Relaxed structures: In4GaP2Sb3

In In4GaP2Sb3, every Ga atom was replaced by B or Al. Each began in the structure of In4GaP2Sb3, and the atoms and the lattice relaxed within its symmetry.

In4GaP2Sb3 (C2), unstable to distortion according to a learned potential, relaxed in r2SCAN (VASP):
{"group": "C2", "cell": {"a": 3.172, "b": 39.132, "c": 4.172, "beta": 112.16}, "sites": [["Ga", "2b", 0, 0.1535, 0.5], ["In", "2b", 0, 0.3489, 0.5], ["In", "2b", 0, 0.5496, 0.5], ["In", "2b", 0, 0.7583, 0.5], ["In", "2b", 0, 0.9395, 0.5], ["P", "2a", 0, 0.3954, 0], ["P", "2a", 0, 0.8029, 0], ["Sb", "2a", 0, 0.2008, 0], ["Sb", "2a", 0, 0.6058, 0], ["Sb", "2a", 0, 0.9953, 0]]}

In4AlP2Sb3 (C2), unstable to distortion according to a learned potential, relaxed in PBEsol (VASP):
{"group": "C2", "cell": {"a": 3.098, "b": 39.071, "c": 4.143, "beta": 111.76}, "sites": [["Al", "2b", 0, 0.1537, 0.5], ["In", "2b", 0, 0.3488, 0.5], ["In", "2b", 0, 0.5496, 0.5], ["In", "2b", 0, 0.7588, 0.5], ["In", "2b", 0, 0.9389, 0.5], ["P", "2a", 0, 0.395, 0], ["P", "2a", 0, 0.8031, 0], ["Sb", "2a", 0, 0.2007, 0], ["Sb", "2a", 0, 0.6067, 0], ["Sb", "2a", 0, 0.9948, 0]]}

In4AlP2Sb3 (C2), unstable to distortion according to a learned potential, relaxed in r2SCAN (VASP):
{"group": "C2", "cell": {"a": 3.168, "b": 39.227, "c": 4.17, "beta": 112.18}, "sites": [["Al", "2b", 0, 0.1535, 0.5], ["In", "2b", 0, 0.349, 0.5], ["In", "2b", 0, 0.5494, 0.5], ["In", "2b", 0, 0.7586, 0.5], ["In", "2b", 0, 0.9393, 0.5], ["P", "2a", 0, 0.3953, 0], ["P", "2a", 0, 0.8031, 0], ["Sb", "2a", 0, 0.2, 0], ["Sb", "2a", 0, 0.6067, 0], ["Sb", "2a", 0, 0.995, 0]]}
